Orthorhombic Pt3In3Sn2 from first principles

This crystal was derived from Pt3Cd3Sn2 (Pmm2; itself made from Ag3Sn by substitution) by replacing Cd by In.

PBE: plane-wave DFT (GPAW), gave the structure

Computing times, on virtual CPUs of a shared server
Method | k-points | One run
PBE (GPAW) | 11×5×6 | 4.3 min on 8 CPUs
One run is the wall time to compute the 8-atom cell from scratch, at fixed geometry with those k-points, plus any analysis of its bands, orbitals and charges, which differs between methods.

The cell's proportions changed by 42% as it relaxed. The density of states is a broadened average over interpolated bands, and can be 20% or more from the value at the Fermi level itself.

Property | PBE
Formation energy (eV/atom) | −0.235
Volume per atom (Å³) | 23.28
Density of states at E_F (states/eV per atom) | 0.34

It has no band gap in PBE. Local-orbital LDA in the program SIESTA has no result, as its relaxation didn't settle in 14 steps. The machine-learned potential PET-OMAD-S has no result, as it relaxes the parent to another structure.

{"space_group": "Pmm2 (No. 25)", "abc_angstrom": [2.973, 8.699, 7.201], "angles": [90, 90, 90], "sites": [["In", "1c", 0.5, 0, 0.7494], ["In", "2h", 0.5, 0.2861, 0.1396], ["Sn", "1a", 0, 0, 0.3452], ["Sn", "1d", 0.5, 0.5, 0.6622], ["Pt", "1b", 0, 0.5, 0.3411], ["Pt", "2g", 0, 0.2641, 0.8114]]}